Crystal record: Zr8TeSe2S (Cm)

This crystal was built from Zr2S (P63/mmc) by replacing 50% of the S by Se in an ordered pattern, then making a 1 + 1 superlattice of S and Te (100) planes ({0001} on the underlying hexagonal axes).

The geometry is from r2SCAN (our DFT code, 500 eV cutoff) under symmetry constraints. Values from the hybrid HSE06 (our DFT code) follow a separate relaxation.

Computing times, on virtual CPUs of a shared AMD EPYC server
Method | k-points | One run
r2SCAN (our DFT code) | 9×6×9 | 3.9 min on 2 CPUs
r2SCAN (VASP) | 9×6×9 | not given
r2SCAN+SOC (our DFT code) | 9×6×9 | 2.9 min on 8 CPUs
HSE12s (our DFT code) | 9×6×9 | 2 min on 16 CPUs
HSE06 (our DFT code) | 9×6×9 | 1.9 min on 16 CPUs
One run is the wall time to compute the 12-atom cell from scratch, at fixed geometry with those k-points, plus any analysis of its bands, orbitals and charges, which differs between methods.

The formation energy's elemental references include the S8 molecule. HSE06 tends to make a metal's bands too wide and its moments too large, so a GGA is often nearer to measurement. The density of states is a broadened average over interpolated bands, and can be 20% or more from the value at the Fermi level itself. The k-mesh alone can make changes of about 3% in the density of states, so its trend here is hardly resolved.

The crystal is monoclinic (Cm). Its primitive cell in extended XYZ format, in Å:
12
Lattice="0 -3.5201 0 -6.1021 0 -0.0108 -3.0513 -1.76 -12.4184" pbc="T T T"
Se -3.06 -1.76 -9.309
Se -3.06 -1.76 -3.1
Te -6.089 -3.52 -9.327
S -6.093 -3.52 -3.121
Zr -5.031 -1.76 -11.37
Zr -8.197 -3.52 -11.29
Zr -4.109 -3.52 -1.254
Zr -0.974 -1.76 -1.325
Zr -4.098 -3.52 -4.934
Zr -7.086 -1.76 -4.93
Zr -5.039 -1.76 -7.294
Zr -2.084 -3.52 -7.322

Property | Method and value
Formation energy (eV/atom) | r2SCAN gives −0.960, HSE06 gives −0.982
Volume per atom (Å³) | r2SCAN gives 22.22, HSE06 gives 21.87
Density of states within 0.4 eV of E_F (states/eV per atom) | r2SCAN gives 0.52, HSE06 gives 0.40

It has no band gap in r2SCAN, and the states at the Fermi level are mainly Zr d. It has none in HSE12s or HSE06 either. The tight-binding model GFN1-xTB disagrees on the density of states within 0.4 eV of E_F, giving 4.23 states/eV per atom.

At 0 K, the machine-learned potential SevenNet-0 finds no imaginary vibration in a supercell of 48 atoms.